Relaxed structures: Ti2W3CN4

One point defect at a time was put into Ti2W3CN4: Ti vacancy (site 1 of 2); W-on-Ti antisite (site 1 of 2). The perfect cell has 40 atoms. Its lattice was held, and the atoms relaxed.

A neutral Ti vacancy (site 1 of 2) in Ti2W3CN4 (P3m1), 40-atom cell, relaxed in PBEsol (Quantum ESPRESSO):
{"group": "P3m1", "cell": {"a": 5.733, "c": 13.873}, "sites": [["C", "1b", "1/3", "2/3", 0.8], ["C", "3d", 0.332, 0.166, 0.8016], ["N", "1b", "1/3", "2/3", 0.0024], ["N", "1b", "1/3", "2/3", 0.1989], ["N", "1b", "1/3", "2/3", 0.4012], ["N", "1b", "1/3", "2/3", 0.5983], ["N", "3d", 0.3313, 0.1657, 0.3995], ["N", "3d", 0.3324, 0.1662, 0.5983], ["N", "3d", 0.347, 0.1735, 0.9988], ["N", "3d", 0.3565, 0.1782, 0.2018], ["Ti", "1a", 0, 0, 0.2791], ["Ti", "3d", 0.5, 0, 0.2954], ["Ti", "3d", 0.5073, 0.0145, 0.1063], ["W", "1a", 0, 0, 0.4946], ["W", "1a", 0, 0, 0.7023], ["W", "1a", 0, 0, 0.9104], ["W", "3d", 0.5003, 0.0006, 0.7014], ["W", "3d", 0.5007, 0.0015, 0.496], ["W", "3d", 0.5008, 0.0017, 0.9037]]}

A neutral W-on-Ti antisite (site 1 of 2) in Ti2W3CN4 (P3m1), 40-atom cell, relaxed in PBEsol (Quantum ESPRESSO):
{"group": "P3m1", "cell": {"a": 5.733, "c": 13.873}, "sites": [["C", "1b", "1/3", "2/3", 0.8001], ["C", "3d", 0.3332, 0.1666, 0.8001], ["N", "1b", "1/3", "2/3", 0.2009], ["N", "1b", "1/3", "2/3", 0.4003], ["N", "1b", "1/3", "2/3", 0.5984], ["N", "1b", "1/3", "2/3", 0.999], ["N", "3d", 0.3325, 0.1663, 0.1996], ["N", "3d", 0.3326, 0.1663, 0.4003], ["N", "3d", 0.3335, 0.1667, 0.5984], ["N", "3d", 0.3338, 0.1669, 0.0011], ["Ti", "1a", 0, 0, 0.2975], ["Ti", "3d", 0.0022, 0.5011, 0.1047], ["Ti", "3d", 0.0026, 0.5013, 0.2965], ["W", "1a", 0, 0, 0.1032], ["W", "1a", 0, 0, 0.4966], ["W", "1a", 0, 0, 0.7005], ["W", "1a", 0, 0, 0.9017], ["W", "3d", 0, 0.5, 0.4964], ["W", "3d", 0.0003, 0.5001, 0.7007], ["W", "3d", 0.0014, 0.5007, 0.9029]]}
